Relaxed structures: KBH4

Films of KBH4 with (110) faces were cut to different thicknesses. Each has the bulk's composition, and bare surfaces. Indices refer to the conventional cell of the ordered crystal (F-43m). The in-plane lattice was held at the bulk's, and all atoms relaxed.

KBH4 (F-43m), relaxed in PBE (GPAW) (doubtful):
{"group": "F-43m", "cell": {"a": 6.66}, "sites": [["B", "4b", 0, 0, 0.5], ["H", "16e", 0.1066, 0.1066, 0.6066], ["K", "4a", 0, 0, 0]]}

KBH4 (F-43m), relaxed in RPBE+D3 (VASP):
{"group": "F-43m", "cell": {"a": 6.794}, "sites": [["B", "4b", 0, 0, 0.5], ["H", "16e", 0.1047, 0.1047, 0.6047], ["K", "4a", 0, 0, 0]]}

KBH4 (F-43m), relaxed in LDA (SIESTA):
{"group": "F-43m", "cell": {"a": 6.319}, "sites": [["B", "4b", 0, 0, 0.5], ["H", "16e", 0.1147, 0.1147, 0.6147], ["K", "4a", 0, 0, 0]]}

The (110) surface of KBH4 (F-43m), 4.7 Å film, relaxed in PBE (GPAW):
12
Lattice="6.6598 0 0 0 4.7092 0 0 0 17.38" pbc="T T F"
H 5.791 2.355 6.668
H 0.698 1.346 7.4
H 0.698 3.364 7.4
B 0.008 2.355 7.528
K 3.312 2.355 7.778
H 2.812 0 8.727
H 6.142 2.355 8.653
K 6.642 0 9.602
B 3.338 0 9.852
H 4.028 1.009 9.98
H 4.028 3.7 9.98
H 2.461 0 10.712

The (110) surface of KBH4 (F-43m), 4.7 Å film, relaxed in RPBE+D3 (VASP):
12
Lattice="6.7935 0 0 0 4.8038 0 0 0 17.38" pbc="T T F"
H 5.892 2.402 6.663
H 0.697 1.387 7.336
H 0.697 3.416 7.336
B 0.012 2.402 7.491
K 3.363 2.402 7.758
H 6.324 2.402 8.641
H 2.927 0 8.739
K 6.76 0 9.622
B 3.409 0 9.889
H 4.093 1.015 10.044
H 4.093 3.789 10.044
H 2.495 0 10.717

The (110) surface of KBH4 (F-43m), 4.7 Å film, relaxed in LDA (SIESTA):
12
Lattice="6.3193 0 0 0 4.4684 0 0 0 17.38" pbc="T T F"
H 5.485 2.234 6.613
H 0.714 1.198 7.454
B 0.006 2.234 7.546
H 0.714 3.271 7.454
K 3.162 2.234 7.775
H 2.557 0 8.721
H 5.717 2.234 8.659
K 0.003 0 9.605
B 3.166 0 9.833
H 3.873 1.036 9.925
H 3.873 3.432 9.925
H 2.326 0 10.767

The (110) surface of KBH4 (F-43m), 7.1 Å film, relaxed in PBE (GPAW):
18
Lattice="6.6598 0 0 0 4.7092 0 0 0 19.7516" pbc="T T F"
H 5.877 2.355 6.563
H 0.692 1.341 7.471
B 6.653 2.355 7.521
H 0.692 3.369 7.471
K 3.317 2.355 7.629
H 6.015 2.355 8.582
H 2.638 0 8.875
K 0.015 0 9.876
B 3.353 0 9.876
H 4.065 0.999 9.876
H 4.065 3.71 9.876
H 2.638 0 10.877
H 6.015 2.355 11.17
K 3.317 2.355 12.122
B 6.653 2.355 12.231
H 0.692 1.341 12.281
H 0.692 3.369 12.281
H 5.877 2.355 13.189

The (110) surface of KBH4 (F-43m), 7.1 Å film, relaxed in RPBE+D3 (VASP):
18
Lattice="6.7935 0 0 0 4.8038 0 0 0 19.7516" pbc="T T F"
H 5.989 2.402 6.502
H 0.692 1.383 7.382
B 6.787 2.402 7.448
H 0.692 3.421 7.382
K 3.381 2.402 7.57
H 6.169 2.402 8.526
H 2.706 0 8.872
K 0.011 0 9.876
B 3.424 0 9.876
H 4.136 1.003 9.876
H 4.136 3.801 9.876
H 2.706 0 10.88
H 6.169 2.402 11.226
K 3.381 2.402 12.181
B 6.787 2.402 12.303
H 0.692 1.383 12.37
H 0.692 3.421 12.37
H 5.989 2.402 13.25

The (110) surface of KBH4 (F-43m), 7.1 Å film, relaxed in LDA (SIESTA):
18
Lattice="6.3193 0 0 0 4.4684 0 0 0 19.7516" pbc="T T F"
H 5.544 2.234 6.655
H 0.7 1.194 7.618
H 0.7 3.274 7.618
K 3.146 2.234 7.73
B 6.307 2.234 7.656
H 5.63 2.234 8.724
H 2.457 0 8.858
K 0.025 0 9.876
B 3.194 0 9.876
H 3.922 1.02 9.876
H 3.922 3.448 9.876
H 2.457 0 10.894
H 5.63 2.234 11.028
K 3.146 2.234 12.021
H 0.7 1.194 12.134
B 6.307 2.234 12.095
H 0.7 3.274 12.134
H 5.544 2.234 13.097

The (110) surface of KBH4 (F-43m), 9.5 Å film, relaxed in PBE (GPAW):
24
Lattice="6.6598 0 0 0 4.7092 0 0 0 22.1232" pbc="T T F"
H 5.843 2.355 6.578
H 0.691 1.342 7.429
H 0.691 3.367 7.429
B 6.653 2.355 7.506
K 3.319 2.355 7.668
H 6.052 2.355 8.588
H 2.714 0 8.794
K 0.004 0 9.748
B 3.342 0 9.856
H 4.049 1.003 9.916
H 4.049 3.706 9.916
H 2.551 0 10.793
H 5.881 2.355 11.33
H 0.719 1.352 12.207
H 0.719 3.358 12.207
B 0.013 2.355 12.267
K 3.334 2.355 12.375
H 6.044 2.355 13.329
H 2.722 0 13.535
K 6.649 0 14.455
B 3.323 0 14.617
H 4.021 1.012 14.695
H 4.021 3.697 14.695
H 2.513 0 15.545

The (110) surface of KBH4 (F-43m), 9.5 Å film, relaxed in RPBE+D3 (VASP):
24
Lattice="6.7935 0 0 0 4.8038 0 0 0 22.1232" pbc="T T F"
H 5.957 2.402 6.526
H 0.69 1.386 7.351
B 6.788 2.402 7.442
H 0.69 3.418 7.351
K 3.383 2.402 7.61
H 6.205 2.402 8.54
H 2.806 0 8.755
K 6.791 0 9.733
B 3.412 0 9.836
H 4.118 1.005 9.911
H 4.118 3.798 9.911
H 2.597 0 10.756
H 5.994 2.402 11.367
H 0.721 1.396 12.212
H 0.721 3.407 12.212
B 0.015 2.402 12.288
K 3.394 2.402 12.39
H 6.203 2.402 13.368
H 2.808 0 13.583
K 6.78 0 14.513
B 3.391 0 14.681
H 4.087 1.016 14.772
H 4.087 3.787 14.772
H 2.56 0 15.597

The (110) surface of KBH4 (F-43m), 9.5 Å film, relaxed in LDA (SIESTA):
24
Lattice="6.3193 0 0 0 4.4684 0 0 0 22.1232" pbc="T T F"
H 5.514 2.234 6.725
H 0.697 1.196 7.644
H 0.697 3.273 7.644
B 6.305 2.234 7.703
K 3.145 2.234 7.846
H 5.654 2.234 8.788
H 2.495 0 8.917
K 0.017 0 9.862
B 3.179 0 9.974
H 3.904 1.024 10.007
H 3.904 3.445 10.007
H 2.405 0 10.96
H 5.565 2.234 11.163
H 0.744 1.21 12.116
B 0.019 2.234 12.149
H 0.744 3.258 12.116
K 3.177 2.234 12.261
H 5.655 2.234 13.206
H 2.495 0 13.335
K 6.304 0 14.278
B 3.146 0 14.42
H 3.857 1.039 14.48
H 3.857 3.43 14.48
H 2.354 0 15.398

The (110) surface of KBH4 (F-43m), 11.9 Å film, relaxed in PBE (GPAW):
30
Lattice="6.6598 0 0 0 4.7092 0 0 0 24.4948" pbc="T T F"
H 5.854 2.355 6.563
H 0.689 1.342 7.436
H 0.689 3.367 7.436
B 6.65 2.355 7.502
K 3.317 2.355 7.639
H 6.035 2.355 8.576
H 2.685 0 8.804
K 0.008 0 9.784
B 3.344 0 9.846
H 4.053 1.001 9.885
H 4.053 3.708 9.885
H 2.578 0 10.806
H 5.954 2.355 11.242
H 0.71 1.347 12.247
B 0.003 2.355 12.247
K 3.328 2.355 12.247
H 0.71 3.362 12.247
H 5.954 2.355 13.253
H 2.578 0 13.689
B 3.344 0 14.649
H 4.053 1.001 14.61
H 4.053 3.708 14.61
K 0.008 0 14.711
H 2.685 0 15.691
H 6.035 2.355 15.918
K 3.317 2.355 16.855
B 6.65 2.355 16.992
H 0.689 1.342 17.059
H 0.689 3.367 17.059
H 5.854 2.355 17.932

The (110) surface of KBH4 (F-43m), 11.9 Å film, relaxed in RPBE+D3 (VASP):
30
Lattice="6.7935 0 0 0 4.8038 0 0 0 24.4948" pbc="T T F"
H 5.972 2.402 6.503
H 0.689 1.385 7.358
B 6.784 2.402 7.435
H 0.689 3.419 7.358
K 3.384 2.402 7.575
H 6.182 2.402 8.522
H 2.769 0 8.77
K 0.004 0 9.768
B 3.414 0 9.825
H 4.124 1.003 9.873
H 4.124 3.8 9.873
H 2.633 0 10.775
H 6.082 2.402 11.24
H 0.708 1.393 12.247
K 3.389 2.402 12.247
B 6.792 2.402 12.247
H 0.708 3.411 12.247
H 6.082 2.402 13.255
H 2.633 0 13.719
H 4.124 1.003 14.621
H 4.124 3.8 14.621
K 0.004 0 14.726
B 3.414 0 14.67
H 2.769 0 15.725
H 6.182 2.402 15.973
K 3.384 2.402 16.92
H 0.689 1.385 17.137
B 6.784 2.402 17.059
H 0.689 3.419 17.137
H 5.972 2.402 17.992

The (110) surface of KBH4 (F-43m), 11.9 Å film, relaxed in LDA (SIESTA):
30
Lattice="6.3193 0 0 0 4.4684 0 0 0 24.4948" pbc="T T F"
H 5.523 2.234 6.799
H 0.695 1.195 7.736
H 0.695 3.273 7.736
B 6.302 2.234 7.787
K 3.14 2.234 7.889
H 5.64 2.234 8.864
H 2.474 0 8.976
K 0.02 0 9.967
B 3.177 0 10.019
H 3.904 1.022 10.038
H 3.904 3.446 10.038
H 2.42 0 11.018
H 5.604 2.234 11.22
H 0.73 1.206 12.247
B 0.007 2.234 12.247
K 3.166 2.234 12.247
H 0.73 3.262 12.247
H 5.604 2.234 13.275
H 2.42 0 13.477
K 0.02 0 14.528
B 3.177 0 14.476
H 3.904 1.022 14.457
H 3.904 3.446 14.457
H 2.474 0 15.519
H 5.64 2.234 15.631
K 3.14 2.234 16.606
B 6.302 2.234 16.708
H 0.695 1.195 16.759
H 0.695 3.273 16.759
H 5.523 2.234 17.696
